Relaxed structures: LaYBi

Films of LaYBi were cut with (001) or (100) faces. Each has the bulk's composition, and bare surfaces. Indices refer to the conventional cell of the ordered crystal (I4/mmm). The in-plane lattice was held at the bulk's, and all atoms relaxed.

LaYBi (I4/mmm), relaxed in PBEsol:
{"group": "I4/mmm", "cell": {"a": 4.47, "c": 17.825}, "sites": [["Bi", "4e", 0, 0, 0.3556], ["La", "4c", 0, 0.5, 0], ["Y", "4e", 0, 0, 0.1801]]}

The (001) surface of LaYBi (I4/mmm), 8.9 Å film, relaxed in r2SCAN:
6
Lattice="4.547 0 0 0 4.547 0 0 0 19.42" pbc="T T F"
Y 2.274 2.274 6.73
Bi 0 0 6.961
La 2.274 0 9.71
La 0 2.274 9.71
Bi 0 0 12.459
Y 2.274 2.274 12.69

The (001) surface of LaYBi (I4/mmm), 8.9 Å film, relaxed in PBEsol:
6
Lattice="4.4699 0 0 0 4.4699 0 0 0 19.42" pbc="T T F"
Y 2.235 2.235 6.799
Bi 0 0 7.024
La 2.235 0 9.71
La 0 2.235 9.71
Bi 0 0 12.396
Y 2.235 2.235 12.621

The (100) surface of LaYBi (I4/mmm), 8.9 Å film, relaxed in r2SCAN:
24
Lattice="18.0356 0 0 0 4.547 0 0 0 19.7049" pbc="T T F"
La 0 0 6.121
La 9.018 0 6.323
Bi 2.453 2.274 6.517
Bi 15.582 2.274 6.517
Y 5.572 2.274 6.649
Y 12.464 2.274 6.649
La 9.018 2.274 8.532
Bi 6.373 0 8.648
Bi 11.663 0 8.648
Y 3.157 0 8.78
Y 14.878 0 8.78
La 0 2.274 8.912
La 9.018 0 10.793
Y 5.861 2.274 10.925
Y 12.175 2.274 10.925
Bi 2.645 2.274 11.057
Bi 15.391 2.274 11.057
La 0 0 11.173
Y 3.446 0 13.056
Y 14.59 0 13.056
Bi 6.564 0 13.188
Bi 11.471 0 13.188
La 0 2.274 13.382
La 9.018 2.274 13.584

The (100) surface of LaYBi (I4/mmm), 8.9 Å film, relaxed in PBEsol:
24
Lattice="17.825 0 0 0 4.4699 0 0 0 19.7049" pbc="T T F"
La 0 0 6.124
La 8.912 0 6.457
Bi 2.444 2.235 6.508
Bi 15.381 2.235 6.508
Y 5.531 2.235 6.73
Y 12.294 2.235 6.73
La 8.912 2.235 8.631
Y 3.153 0 8.749
Bi 6.34 0 8.729
Bi 11.485 0 8.729
Y 14.672 0 8.749
La 0 2.235 8.814
La 8.912 0 10.891
Bi 2.573 2.235 10.976
Y 5.759 2.235 10.956
Y 12.066 2.235 10.956
Bi 15.252 2.235 10.976
La 0 0 11.074
Y 3.381 0 12.975
Y 14.444 0 12.975
Bi 6.468 0 13.197
Bi 11.357 0 13.197
La 0 2.235 13.248
La 8.912 2.235 13.58
